Relaxed structures: Sc2S

In Sc2S, every Sc atom was replaced by Y or Lu. Each began in the structure of Sc2S, and the atoms and the lattice relaxed within its symmetry.

Sc2S (P63mc), relaxed in LDA (VASP):
{"group": "P6_3mc", "cell": {"a": 3.474, "c": 11.133}, "sites": [["S", "2b", "1/3", "2/3", 0.8662], ["Sc", "2a", 0, 0, 0.4997], ["Sc", "2b", "1/3", "2/3", 0.2337]]}

Sc2S (P63mc), relaxed in r2SCAN+SOC (our DFT code):
{"group": "P6_3mc", "cell": {"a": 3.54, "c": 11.447}, "sites": [["S", "2b", "1/3", "2/3", 0.8664], ["Sc", "2a", 0, 0, 0.0001], ["Sc", "2b", "1/3", "2/3", 0.2331]]}

Sc2S (P63mc), relaxed in rMS-RPBEl (VASP):
{"group": "P6_3mc", "cell": {"a": 3.561, "c": 11.575}, "sites": [["S", "2b", "1/3", "2/3", 0.8662], ["Sc", "2a", 0, 0, 0.001], ["Sc", "2b", "1/3", "2/3", 0.2324]]}

Y2S (P63mc), relaxed in r2SCAN (our DFT code):
{"group": "P6_3mc", "cell": {"a": 3.803, "c": 12.526}, "sites": [["S", "2b", "1/3", "2/3", 0.8664], ["Y", "2a", 0, 0, 0.4967], ["Y", "2b", "1/3", "2/3", 0.2365]]}

Y2S (P63mc), relaxed in PBEsol (our DFT code):
{"group": "P6_3mc", "cell": {"a": 3.754, "c": 12.33}, "sites": [["S", "2b", "1/3", "2/3", 0.8662], ["Y", "2a", 0, 0, 0.4959], ["Y", "2b", "1/3", "2/3", 0.2375]]}

Y2S (P63mc), relaxed in LDA (VASP):
{"group": "P6_3mc", "cell": {"a": 3.721, "c": 12.215}, "sites": [["S", "2b", "1/3", "2/3", 0.8662], ["Y", "2a", 0, 0, 0.4964], ["Y", "2b", "1/3", "2/3", 0.2371]]}

Y2S (P63mc), relaxed in r2SCAN+SOC (our DFT code):
{"group": "P6_3mc", "cell": {"a": 3.803, "c": 12.525}, "sites": [["S", "2b", "1/3", "2/3", 0.8664], ["Y", "2a", 0, 0, 0.4967], ["Y", "2b", "1/3", "2/3", 0.2365]]}

Y2S (P63mc), relaxed in rMS-RPBEl (VASP):
{"group": "P6_3mc", "cell": {"a": 3.816, "c": 12.564}, "sites": [["S", "2b", "1/3", "2/3", 0.8664], ["Y", "2a", 0, 0, 0.4964], ["Y", "2b", "1/3", "2/3", 0.2369]]}

Y2S (P63mc), relaxed in HSE06 (our DFT code):
{"group": "P6_3mc", "cell": {"a": 3.795, "c": 12.469}, "sites": [["S", "2b", "1/3", "2/3", 0.8666], ["Y", "2a", 0, 0, 0.4956], ["Y", "2b", "1/3", "2/3", 0.2374]]}

Lu2S (P63mc), relaxed in PBEsol (our DFT code):
{"group": "P6_3mc", "cell": {"a": 3.608, "c": 11.996}, "sites": [["Lu", "2a", 0, 0, 0.0012], ["Lu", "2b", "1/3", "2/3", 0.2323], ["S", "2b", "1/3", "2/3", 0.8661]]}

Lu2S (P63mc), relaxed in LDA (VASP):
{"group": "P6_3mc", "cell": {"a": 3.577, "c": 11.856}, "sites": [["Lu", "2a", 0, 0, 0.0014], ["Lu", "2b", "1/3", "2/3", 0.2321], ["S", "2b", "1/3", "2/3", 0.8661]]}

Lu2S (P63mc), relaxed in r2SCAN+SOC (our DFT code):
{"group": "P6_3mc", "cell": {"a": 3.645, "c": 12.156}, "sites": [["Lu", "2a", 0, 0, 0.0023], ["Lu", "2b", "1/3", "2/3", 0.231], ["S", "2b", "1/3", "2/3", 0.8663]]}

Lu2S (P63mc), relaxed in rMS-RPBEl (VASP):
{"group": "P6_3mc", "cell": {"a": 3.657, "c": 12.232}, "sites": [["Lu", "2a", 0, 0, 0.0022], ["Lu", "2b", "1/3", "2/3", 0.2306], ["S", "2b", "1/3", "2/3", 0.8669]]}

Lu2S (P63mc), relaxed in HSE06 (our DFT code):
{"group": "P6_3mc", "cell": {"a": 3.669, "c": 12.274}, "sites": [["Lu", "2a", 0, 0, 0.0015], ["Lu", "2b", "1/3", "2/3", 0.2316], ["S", "2b", "1/3", "2/3", 0.8665]]}

Y2S (P63mc), held on the lattice of Sc2S, relaxed in r2SCAN (our DFT code):
{"group": "P6_3mc", "cell": {"a": 3.539, "c": 11.45}, "sites": [["S", "2b", "1/3", "2/3", 0.8663], ["Y", "2a", 0, 0, 0.0038], ["Y", "2b", "1/3", "2/3", 0.2295]]}

Y2S (P63mc), held on the lattice of Sc2S, relaxed in PBEsol (our DFT code):
{"group": "P6_3mc", "cell": {"a": 3.504, "c": 11.268}, "sites": [["S", "2b", "1/3", "2/3", 0.8661], ["Y", "2a", 0, 0, 0.0039], ["Y", "2b", "1/3", "2/3", 0.2297]]}

Y2S (P63mc), held on the lattice of Sc2S, relaxed in LDA (VASP):
{"group": "P6_3mc", "cell": {"a": 3.474, "c": 11.133}, "sites": [["S", "2b", "1/3", "2/3", 0.866], ["Y", "2a", 0, 0, 0.0049], ["Y", "2b", "1/3", "2/3", 0.2287]]}

Y2S (P63mc), held on the lattice of Sc2S, relaxed in r2SCAN+SOC (our DFT code):
{"group": "P6_3mc", "cell": {"a": 3.54, "c": 11.447}, "sites": [["S", "2b", "1/3", "2/3", 0.8663], ["Y", "2a", 0, 0, 0.0038], ["Y", "2b", "1/3", "2/3", 0.2296]]}

Y2S (P63mc), held on the lattice of Sc2S, relaxed in rMS-RPBEl (VASP):
{"group": "P6_3mc", "cell": {"a": 3.561, "c": 11.576}, "sites": [["S", "2b", "1/3", "2/3", 0.8662], ["Y", "2a", 0, 0, 0.0026], ["Y", "2b", "1/3", "2/3", 0.2308]]}

Y2S (P63mc), held on the lattice of Sc2S, relaxed in HSE06 (our DFT code):
{"group": "P6_3mc", "cell": {"a": 3.526, "c": 11.427}, "sites": [["S", "2b", "1/3", "2/3", 0.8663], ["Y", "2a", 0, 0, 0.0029], ["Y", "2b", "1/3", "2/3", 0.2304]]}
